Ta2Nb2Ru5 (Immm)

This crystal was derived from Ta4Ir5 (I4/mmm) by replacing 50% of the Ta by Nb in an ordered pattern, then replacing Ir by Ru.

Method
Structure relaxed by r2SCAN in our DFT code. Relaxed separately: the hybrid HSE06 (our DFT code), PBEsol (our DFT code) and the machine-learned potential PET-OMat-S.

Computing times, on virtual CPUs of a shared AMD EPYC server
Method | k-points | One run
r2SCAN (our DFT code) | 9×9×9 | 2.4 min on 1 CPU
PBEsol (our DFT code) | 9×9×9 | 91 s on 1 CPU
SCAN+rVV10 (VASP) | 9×9×9 | not given
r2SCAN (our DFT code, second run) | 9×9×9 | 72 s on 1 CPU
HSE06 (our DFT code) | 9×9×9 | 51 s on 16 CPUs
HSE12 (our DFT code) | 9×9×9 | 54 s on 16 CPUs
PET-OMat-S | n/a | under 1 s on 1 CPU
One run is the wall time to compute the 9-atom cell from scratch, at fixed geometry with those k-points, plus any analysis of its bands, orbitals and charges, which differs between methods.

HSE06 tends to make a metal's bands too wide and its moments too large, so a GGA is often nearer to measurement. The density of states is a broadened average over interpolated bands, and can be 20% or more from the value at the Fermi level itself.

Structure
The crystal is orthorhombic (Immm). Its primitive cell in POSCAR format:
Ta2Nb2Ru5
1.0
-4.2001 4.1927 1.9863
4.2001 -4.1927 1.9863
4.2001 4.1927 -1.9863
Ta Nb Ru
2 2 5
Direct
0 0.3092 0.3092
0 0.6908 0.6908
0.3102 0 0.3102
0.6898 0 0.6898
0 0 0
0.3365 0.3359 0.6724
0.6635 0.6641 0.3276
0.3365 0.6641 0.0005
0.6635 0.3359 0.9995

Properties
Property | r2SCAN | HSE06 | PBEsol | PET-OMat-S
Formation energy (eV/atom) | −0.244 | −0.333 | −0.206 | −0.191
Volume per atom (Å³) | 15.55 | 15.37 | 15.28 | 15.91
Bulk modulus (GPa) | 254 | n/a | 260 | 227
Density of states at E_F (states/eV per atom) | 0.81 | 0.62 | 0.81 | n/a
Shear modulus (GPa) | 93 | n/a | 100 | 81
Debye temperature from elasticity (K) | 366 | n/a | 378 | 343
Highest phonon at Γ (cm⁻¹) | n/a | n/a | 236 | 239

It has no band gap in r2SCAN. It has none in HSE06 or HSE12 either.

Stability
At 0 K, PBEsol finds no imaginary vibration at the zone centre.